Relaxed structures: WN

In WN, one N atom in 18 was replaced by C, O or P. All runs used one cell of 36 atoms, in which the atoms and the lattice relaxed.

P substituting for N in WN (P63mc), 1 in 18, relaxed in PBEsol:
{"group": "R3m", "cell": {"a": 8.758, "c": 19.119}, "sites": [["N", "3a", 0, 0, 0.4393], ["N", "3a", 0, 0, 0.7661], ["N", "9b", 0.0746, 0.5373, 0.5974], ["N", "9b", 0.1032, 0.5516, 0.2754], ["N", "9b", 0.1105, 0.221, 0.2691], ["N", "18c", 0.0045, 0.3156, 0.4383], ["P", "3a", 0, 0, 0.0674], ["W", "3a", 0, 0, 0.3348], ["W", "3a", 0, 0, 0.6639], ["W", "3a", 0, 0, 0.9383], ["W", "9b", 0.103, 0.5515, 0.4901], ["W", "9b", 0.1071, 0.2141, 0.5054], ["W", "9b", 0.1076, 0.5538, 0.8305], ["W", "18c", 0.0024, 0.3259, 0.3345]]}
